Relaxed structures: Mn2Sb

Films of Mn2Sb with (100) faces were cut to different thicknesses. Each has the bulk's composition, and bare surfaces. The in-plane lattice was held at the bulk's, and all atoms relaxed.

Mn2Sb (P4/nmm), spin-polarized, not the ground state, relaxed in PBEsol (GPAW):
{"group": "P4/nmm", "origin": 2, "cell": {"a": 3.863, "c": 6.202}, "sites": [["Mn", "2a", 0.25, 0.75, 0], ["Mn", "2c", 0.25, 0.25, 0.7228], ["Sb", "2c", 0.25, 0.25, 0.293]]}

The (100) surface of Mn2Sb (P4/nmm), 5.8 Å film, spin-polarized, not the ground state, relaxed in PBEsol (GPAW):
9
Lattice="3.8621 0 0 0 6.2012 0 0 0 16.8651" pbc="T T F"
Sb 0 1.819 6.439
Mn 0 4.456 6.541
Mn 1.931 0.092 6.714
Mn 0 0.016 8.433
Mn 1.931 1.675 8.433
Sb 1.931 4.254 8.433
Mn 1.931 0.092 10.151
Mn 0 4.456 10.324
Sb 0 1.819 10.426

The (100) surface of Mn2Sb (P4/nmm), 7.7 Å film, spin-polarized, not the ground state, relaxed in PBEsol (GPAW):
12
Lattice="3.8621 0 0 0 6.2012 0 0 0 18.7976" pbc="T T F"
Sb 0 1.282 6.163
Mn 1.931 5.799 6.725
Mn 0 3.747 7.106
Mn 1.931 1.818 8.018
Mn 0 6.025 8.472
Sb 1.931 4.294 8.847
Sb 0 1.907 9.951
Mn 1.931 0.176 10.326
Mn 0 4.383 10.78
Mn 1.931 2.454 11.692
Mn 0 0.402 12.073
Sb 1.931 4.919 12.635
